Relaxed structures: Zr2Ni2Ag

Films of Zr2Ni2Ag were cut with (100) or (101) faces. Each has the bulk's composition, and bare surfaces. Indices refer to the conventional cell of the ordered crystal (P4/mbm). The in-plane lattice was held at the bulk's, and all atoms relaxed.

Zr2Ni2Ag (P4/mbm), relaxed in r2SCAN+rVV10:
{"group": "P4/mbm", "cell": {"a": 7.069, "c": 3.259}, "sites": [["Ag", "2b", 0, 0, 0.5], ["Ni", "4h", 0.125, 0.375, 0.5], ["Zr", "4g", 0.1712, 0.6712, 0]]}

The (100) surface of Zr2Ni2Ag (P4/mbm), 10.5 Å film, relaxed in r2SCAN:
15
Lattice="7.0966 0 0 0 3.2698 0 0 0 22.4284" pbc="T T F"
Zr 4.582 0 6.651
Ni 2.557 1.635 6.832
Ag 7.059 1.635 7.671
Ni 4.409 1.635 8.51
Zr 2.296 0 8.924
Zr 5.872 0 10
Ni 0.887 1.635 10.338
Ag 3.548 1.635 11.214
Ni 6.21 1.635 12.091
Zr 1.224 0 12.428
Zr 4.801 0 13.504
Ni 2.687 1.635 13.919
Ag 0.038 1.635 14.757
Ni 4.539 1.635 15.597
Zr 2.515 0 15.777

The (100) surface of Zr2Ni2Ag (P4/mbm), 10.5 Å film, relaxed in PBEsol:
15
Lattice="7.0214 0 0 0 3.2598 0 0 0 22.4284" pbc="T T F"
Zr 4.563 0 6.696
Ni 2.543 1.63 6.86
Ag 6.983 1.63 7.716
Ni 4.358 1.63 8.542
Zr 2.262 0 8.937
Zr 5.804 0 10.012
Ni 0.879 1.63 10.348
Ag 3.511 1.63 11.214
Ni 6.142 1.63 12.08
Zr 1.218 0 12.416
Zr 4.759 0 13.492
Ni 2.663 1.63 13.887
Ag 0.038 1.63 14.712
Ni 4.479 1.63 15.568
Zr 2.458 0 15.732

The (100) surface of Zr2Ni2Ag (P4/mbm), 10.5 Å film, relaxed in r2SCAN+rVV10:
15
Lattice="7.0687 0 0 0 3.2592 0 0 0 22.4284" pbc="T T F"
Zr 4.572 0 6.656
Ni 2.543 1.63 6.841
Ag 7.031 1.63 7.686
Ni 4.391 1.63 8.517
Zr 2.287 0 8.932
Zr 5.846 0 10.003
Ni 0.884 1.63 10.341
Ag 3.534 1.63 11.214
Ni 6.184 1.63 12.087
Zr 1.223 0 12.425
Zr 4.781 0 13.497
Ni 2.677 1.63 13.912
Ag 0.037 1.63 14.742
Ni 4.526 1.63 15.588
Zr 2.497 0 15.772

The (101) surface of Zr2Ni2Ag (P4/mbm), 8.9 Å film, relaxed in r2SCAN:
30
Lattice="7.0966 0 0 0 7.8136 0 0 0 21.4072" pbc="T T F"
Zr 5.9 2.121 6.701
Ni 2.608 6.511 6.743
Ag 0.001 7.16 7.127
Ni 4.465 0.171 7.402
Zr 1.276 4.395 7.61
Ni 0.923 1.806 8.004
Zr 4.711 5.386 7.983
Ag 3.54 2.551 8.446
Ni 6.213 3.38 8.777
Zr 2.332 7.536 8.975
Zr 5.888 0.719 9.461
Ni 2.646 4.913 9.613
Ag 7.093 5.736 9.973
Ni 4.426 6.537 10.313
Zr 1.204 2.907 10.481
Zr 4.752 3.961 10.926
Ni 0.878 0.332 11.095
Ag 3.544 1.132 11.434
Ni 6.194 1.956 11.794
Zr 2.339 6.149 11.946
Zr 5.88 7.146 12.432
Ni 2.664 3.488 12.63
Ag 7.088 4.317 12.961
Zr 1.162 1.482 13.424
Ni 4.471 5.063 13.403
Zr 4.824 2.474 13.797
Ni 0.917 6.697 14.005
Ag 3.55 7.522 14.281
Ni 6.156 0.357 14.665
Zr 2.352 4.748 14.706

The (101) surface of Zr2Ni2Ag (P4/mbm), 8.9 Å film, relaxed in PBEsol:
30
Lattice="7.0214 0 0 0 7.7412 0 0 0 21.4072" pbc="T T F"
Zr 5.829 2.127 6.713
Ni 2.576 6.463 6.757
Ag 7.01 7.109 7.162
Ni 4.403 0.191 7.409
Zr 1.255 4.383 7.617
Ni 0.924 1.805 8.001
Zr 4.674 5.343 7.987
Ag 3.509 2.543 8.47
Ni 6.153 3.353 8.798
Zr 2.296 7.484 8.987
Zr 5.823 0.724 9.461
Ni 2.624 4.881 9.608
Ag 7.021 5.685 9.977
Ni 4.38 6.485 10.299
Zr 1.206 2.882 10.478
Zr 4.716 3.922 10.929
Ni 0.87 0.32 11.108
Ag 3.51 1.12 11.43
Ni 6.135 1.924 11.8
Zr 2.312 6.08 11.946
Zr 5.807 7.062 12.42
Ni 2.642 3.452 12.609
Ag 7.02 4.261 12.937
Zr 1.163 1.461 13.421
Ni 4.435 5 13.406
Zr 4.765 2.422 13.79
Ni 0.893 6.614 13.998
Ag 3.499 7.437 14.245
Ni 6.086 0.342 14.65
Zr 2.318 4.678 14.694

The (101) surface of Zr2Ni2Ag (P4/mbm), 8.9 Å film, relaxed in r2SCAN+rVV10:
30
Lattice="7.0687 0 0 0 7.7839 0 0 0 21.4072" pbc="T T F"
Zr 5.872 2.118 6.701
Ni 2.591 6.501 6.746
Ag 7.063 7.133 7.144
Ni 4.44 0.177 7.409
Zr 1.275 4.383 7.607
Ni 0.926 1.799 8.002
Zr 4.696 5.364 7.982
Ag 3.529 2.542 8.464
Ni 6.193 3.366 8.784
Zr 2.319 7.511 8.984
Zr 5.865 0.721 9.464
Ni 2.636 4.895 9.614
Ag 7.066 5.713 9.976
Ni 4.41 6.514 10.307
Zr 1.205 2.896 10.481
Zr 4.739 3.946 10.926
Ni 0.876 0.328 11.1
Ag 3.532 1.129 11.431
Ni 6.17 1.947 11.793
Zr 2.33 6.121 11.943
Zr 5.853 7.115 12.423
Ni 2.658 3.476 12.623
Ag 7.063 4.3 12.943
Zr 1.161 1.478 13.426
Ni 4.46 5.044 13.405
Zr 4.809 2.46 13.8
Ni 0.906 6.666 13.998
Ag 3.528 7.493 14.264
Ni 6.126 0.342 14.661
Zr 2.338 4.724 14.706
